Relaxed structures: HfTiN2

Films of HfTiN2 with (110) faces were cut to different thicknesses. Each has the bulk's composition, and bare surfaces. Indices refer to the conventional cell of the ordered crystal (P4/mmm). On the cubic axes of the simpler crystal in which Ti and Hf aren't told apart, (110) is of the type {100}. The in-plane lattice was held at the bulk's, and all atoms relaxed.

The (110) surface of HfTiN2 (P4/mmm), 8.8 Å film, relaxed in PBEsol (VASP):
16
Lattice="4.3656 0 0 0 4.3751 0 0 0 19.5627" pbc="T T F"
N 2.183 0 6.445
N 0 2.188 6.51
Hf 2.183 2.188 6.564
Ti 0 0 6.714
N 2.183 2.188 8.618
N 0 0 8.674
Hf 2.183 0 8.722
Ti 0 2.188 8.791
Ti 0 0 10.771
Hf 2.183 2.188 10.841
N 2.183 0 10.945
N 0 2.188 10.888
Ti 0 2.188 12.849
Hf 2.183 0 12.998
N 0 0 13.053
N 2.183 2.188 13.117
